Relaxed structures: CdSbTe3

In CdSbTe3, every Te atom was replaced by S or Se. Each began in the structure of CdSbTe3, and the atoms and the lattice relaxed within its symmetry.

CdSbTe3 (C2/m), unstable to distortion according to a learned potential, relaxed in PBE+D3(BJ) (GPAW):
{"group": "C2/m", "cell": {"a": 7.17, "b": 12.461, "c": 7.691, "beta": 107.74}, "sites": [["Cd", "4g", 0, 0.3322, 0], ["Sb", "4i", 0.0662, 0, 0.1948], ["Te", "4i", 0.2187, 0.5, 0.2731], ["Te", "8j", 0.2228, 0.3139, 0.7281]]}

CdSbTe3 (C2/m), unstable to distortion according to a learned potential, relaxed in optB88-vdW (SIESTA):
{"group": "C2/m", "cell": {"a": 7.354, "b": 12.773, "c": 7.923, "beta": 108.14}, "sites": [["Cd", "4g", 0, 0.3319, 0], ["Sb", "4i", 0.0671, 0, 0.1939], ["Te", "4i", 0.2174, 0.5, 0.268], ["Te", "8j", 0.2219, 0.3131, 0.7313]]}

CdSbS3 (C2/m), unstable to distortion according to a learned potential, relaxed in optB88-vdW (SIESTA):
{"group": "C2/m", "cell": {"a": 6.621, "b": 11.455, "c": 6.977, "beta": 109.05}, "sites": [["Cd", "4g", 0, 0.3306, 0], ["S", "4i", 0.2398, 0.5, 0.2768], ["S", "8j", 0.2197, 0.3185, 0.7291], ["Sb", "4i", 0.0815, 0, 0.2147]]}

CdSbSe3 (C2/m), relaxed in optB88-vdW (SIESTA):
{"group": "C2/m", "cell": {"a": 6.895, "b": 11.946, "c": 7.391, "beta": 108.62}, "sites": [["Cd", "4g", 0, 0.3309, 0], ["Sb", "4i", 0.0739, 0, 0.2046], ["Se", "4i", 0.2286, 0.5, 0.2709], ["Se", "8j", 0.2216, 0.3162, 0.7303]]}

CdSbSe3 (C2/m), held on the lattice of CdSbTe3, relaxed in PBE+D3(BJ) (GPAW):
{"group": "C2/m", "cell": {"a": 7.17, "b": 12.46, "c": 7.691, "beta": 107.74}, "sites": [["Cd", "4g", 0, 0.3335, 0], ["Sb", "4i", 0.0672, 0, 0.1904], ["Se", "4i", 0.2386, 0.5, 0.2522], ["Se", "8j", 0.2394, 0.3255, 0.7559]]}

CdSbSe3 (C2/m), held on the lattice of CdSbTe3, relaxed in optB88-vdW (SIESTA):
{"group": "C2/m", "cell": {"a": 7.351, "b": 12.769, "c": 7.923, "beta": 108.17}, "sites": [["Cd", "4g", 0, 0.3333, 0], ["Sb", "4i", 0.068, 0, 0.1893], ["Se", "4i", 0.2355, 0.5, 0.2462], ["Se", "8j", 0.2384, 0.3242, 0.7604]]}
